Relaxed structures: Ge3SiC

In Ge3SiC, every Ge atom was replaced by Sn or Pb. Each began in the structure of Ge3SiC, and the atoms and the lattice relaxed within its symmetry.

Ge3SiC (Ima2), unstable to distortion according to a learned potential, relaxed in PBEsol (VASP):
{"group": "Ima2", "cell": {"a": 3.691, "b": 5.074, "c": 18.824}, "sites": [["C", "4b", 0.25, 0.5882, 0.9456], ["Ge", "4b", 0.25, 0.6471, 0.1443], ["Ge", "4b", 0.25, 0.6482, 0.76], ["Ge", "4b", 0.25, 0.6553, 0.5266], ["Si", "4b", 0.25, 0.6444, 0.3735]]}

Sn3SiC (Ima2), relaxed in PBEsol (VASP):
{"group": "Ima2", "cell": {"a": 2.872, "b": 5.797, "c": 24.625}, "sites": [["C", "4b", 0.25, 0.5651, 0.9299], ["Si", "4b", 0.25, 0.6743, 0.382], ["Sn", "4b", 0.25, 0.7447, 0.5186], ["Sn", "4b", 0.25, 0.7489, 0.6458], ["Sn", "4b", 0.25, 0.7491, 0.2737]]}

Pb3SiC (Ima2), unstable to distortion according to a learned potential, relaxed in PBEsol (VASP):
{"group": "Ima2", "cell": {"a": 2.969, "b": 5.986, "c": 25.588}, "sites": [["C", "4b", 0.25, 0.5603, 0.925], ["Pb", "4b", 0.25, 0.7462, 0.517], ["Pb", "4b", 0.25, 0.7474, 0.146], ["Pb", "4b", 0.25, 0.7477, 0.2773], ["Si", "4b", 0.25, 0.6694, 0.3848]]}
